Relaxed structures: KNbO3

The amount of W in strained KNbO3 was varied, by putting it in place of one Nb atom in cells of 30 and 20 atoms. In each cell the atoms and the lattice normal to the strained plane relaxed.

KNbO3 (P4mm), under +2.25% of biaxial strain in the (001) plane, relaxed in LDA (VASP):
{"group": "P4mm", "cell": {"a": 4.036, "c": 3.935}, "sites": [["K", "1b", 0.5, 0.5, 0.4901], ["Nb", "1a", 0, 0, 0.9946], ["O", "1a", 0, 0, 0.4832], ["O", "2c", 0, 0.5, 0.9834]]}

W substituting for Nb in KNbO3 (P4mm), under +2.25% of biaxial strain in the (001) plane, 16.7% W, relaxed in LDA (VASP):
30
Lattice="-4.0369 -4.0359 -3.9178 -4.0369 4.0359 -3.9178 4.034 0 -7.8327" pbc="T T T"
O -4.025 0 -13.801
Nb -3.956 0 -11.795
O -2.026 0 -11.8
K -2.028 -2.024 -9.846
O -4.051 0 -9.848
O 0.006 0 -9.845
K -2.028 2.024 -9.846
O -4.053 -2.015 -7.877
O 0.003 -2.015 -7.895
O -6.095 0 -7.887
Nb -4.132 0 -7.882
O -2.019 0 -7.885
Nb -0.114 0 -7.889
O 2.098 0 -7.886
W 3.976 0 -7.883
O -4.053 2.015 -7.877
O 0.003 2.015 -7.895
K -2.019 -2.018 -5.932
O -4.055 0 -5.924
O 0.011 0 -5.926
K -2.019 2.018 -5.932
O -4.026 -2.066 -3.967
Nb -3.956 0 -3.968
O -2.037 0 -3.965
Nb 0.081 0 -3.976
O 2.005 0 -3.971
O -4.026 2.066 -3.967
K -2.017 -2.011 -2.003
O 0.013 0 -1.969
K -2.017 2.011 -2.003

W substituting for Nb in KNbO3 (P4mm), under +2.25% of biaxial strain in the (001) plane, 25% W, relaxed in LDA (VASP):
{"group": "I4mm", "cell": {"a": 8.072, "c": 7.82}, "sites": [["K", "8c", 0.25, 0.25, 0.2565], ["Nb", "2a", 0, 0, 0.5067], ["Nb", "4b", 0, 0.5, 0.0065], ["O", "2a", 0, 0, 0.2523], ["O", "2a", 0, 0, 0.7606], ["O", "4b", 0, 0.5, 0.2565], ["O", "8d", 0, 0.2438, 0.0065], ["O", "8d", 0, 0.2503, 0.5065], ["W", "2a", 0, 0, 0.0066]]}
